Relaxed structures: FeNiAl2

In FeNiAl2, a fraction x of the Ni atoms was replaced by Co. Every composition used one cell of 16 atoms with 4 of these sites, and the atoms and the lattice relaxed.

FeNiAl2 (Fm-3m), spin-polarized, relaxed in PBE:
{"group": "Fm-3m", "cell": {"a": 5.75}, "sites": [["Al", "8c", 0.25, 0.25, 0.25], ["Fe", "4b", 0, 0, 0.5], ["Ni", "4a", 0, 0, 0]]}

Fe2CoNiAl4 (P4/mmm), relaxed in PBE:
{"group": "P4/mmm", "cell": {"a": 4.051, "c": 5.732}, "sites": [["Al", "4i", 0, 0.5, 0.2448], ["Co", "1a", 0, 0, 0], ["Fe", "1b", 0, 0, 0.5], ["Fe", "1c", 0.5, 0.5, 0], ["Ni", "1d", 0.5, 0.5, 0.5]]}

FeCoAl2 (Fm-3m), relaxed in PBE:
{"group": "Fm-3m", "cell": {"a": 5.719}, "sites": [["Al", "8c", 0.25, 0.25, 0.25], ["Co", "4a", 0, 0, 0], ["Fe", "4b", 0, 0, 0.5]]}
